ScBi2F9 (P-3m1)

ScBi2F9 was modelled from ScF3 (R32) by replacing 66.7% of the Sc by Y in an ordered pattern, then replacing Y by Bi.

Structure relaxed by PBE in our DFT code. Also run on that structure: the hybrid HSE06 (our DFT code). Relaxed separately: the machine-learned potential PET-MAD-S 1.6.

Spin-orbit coupling is left out of the properties listed below, though the crystal holds Bi.

Property | Method and value
Band gap (eV) | PBE gives 4.49, HSE06 gives 5.81
Formation energy (eV/atom) | PBE gives −2.918, PET-MAD-S 1.6 gives −3.102
Volume per atom (Å³) | PBE gives 21.27, PET-MAD-S 1.6 gives 20.88
Mean static permittivity | PBE gives 12.8
Bulk modulus (GPa) | PBE gives 70, PET-MAD-S 1.6 gives 72
Harmonic-mean electron mass (m_e) | PBE gives 0.813

In PBE the gap is direct; the valence edge is mainly F p and Bi s.

At 0 K, PBE finds no imaginary vibration at the zone centre, though PET-MAD-S 1.6 finds a vibration that is very soft or unstable.

The crystal is trigonal (P-3m1). Its primitive cell in fractional coordinates:
a, b, c = 6.223, 6.223, 7.612 Å; α, β, γ = 90°, 90°, 120°
F 0.1667 0.3333 0.8333
F 0.5119 0.0239 0.4867
F 0.8214 0.6428 0.1799
F 0.3572 0.1786 0.1799
F 0.6667 0.8333 0.8333
F 0.9761 0.4881 0.4867
F 0.5119 0.4881 0.4867
F 0.8214 0.1786 0.1799
F 0.1667 0.8333 0.8333
Bi 0 0 0.0153
Bi 0.3333 0.6667 0.6514
Sc 0.6667 0.3333 0.3333

Computing times, on virtual CPUs of a shared Intel Xeon (Granite Rapids) server
Method | k-points | One run
PBE (our DFT code) | 5×5×4 | 42 s on 1 CPU
PBEsol (VASP) | 5×5×4 | not given
TPSS (VASP) | 5×5×4 | not given
HSE06 (our DFT code) | 3×3×2 | 2.9 min on 1 CPU
PET-MAD-S 1.6 | n/a | under 1 s on 1 CPU
One run is the wall time to compute the 12-atom cell from scratch, at fixed geometry with those k-points, plus any analysis of its bands, orbitals and charges, which differs between methods.